Computed properties of Ba2SrCdFe2O6 (C2/m)

Ba2SrCdFe2O6 was derived from Sr3CdFe2O6 (C2/m; itself made from SrFeO2 by substitution) by replacing 66.7% of the Sr by Ba in an ordered pattern.

We optimised the atoms and lattice with plane-wave PBE in VASP, keeping the symmetry. For comparison we relaxed it with the machine-learned potential SevenNet-l3i5.

Computing times, on virtual CPUs of a shared server
Method | k-points | One run
PBE (VASP) | 6×6×5 | 3.4 min on 16 CPUs
SevenNet-l3i5 | n/a | under 1 s on 1 CPU
One run is the wall time to compute the 12-atom cell from scratch, at fixed geometry with those k-points, plus any analysis of its bands, orbitals and charges, which differs between methods.

The density of states is a broadened average over interpolated bands, and can be 20% or more from the value at the Fermi level itself. PBE often misses the gap of magnetic compounds like this one. Bulk Ba2SrCdFe2O6 was computed with parallel spins. At its relaxed geometry under PBE, one antiparallel start ends about 20 meV per magnetic atom higher, and no other order was tried. The k-mesh alone can make changes of about 3% in the density of states, so its trend here is hardly resolved.

Formation energy (eV/atom): PBE gives −1.841
Spin moment per atom (μB): PBE gives 0.56
Volume per atom (Å³): PBE gives 15.78, SevenNet-l3i5 gives 16.20
Bulk modulus (GPa): SevenNet-l3i5 gives 78
Density of states within 0.4 eV of E_F (states/eV per atom): PBE gives 0.33

It has no band gap in PBE, and the states at the Fermi level are mainly Fe d.

At 0 K, SevenNet-l3i5 finds no imaginary vibration at the zone centre. Its PBE energy of mixing from Sr3CdFe2O6 and Ba3CdFe2O6 in the C2/m structure is +6 meV/atom.

{"space_group": "C2/m (No. 12)", "abc_angstrom": [9.423, 5.834, 6.94], "angles": [90, 96.94, 90], "sites": [["O", "8j", 0.409, 0.2333, 0.1971], ["O", "4f", 0.25, 0.25, 0.5], ["Fe", "4i", 0.3268, 0, 0.339], ["Ba", "4i", 0.6645, 0, 0.1729], ["Sr", "2c", 0, 0, 0.5], ["Cd", "2a", 0, 0, 0]]}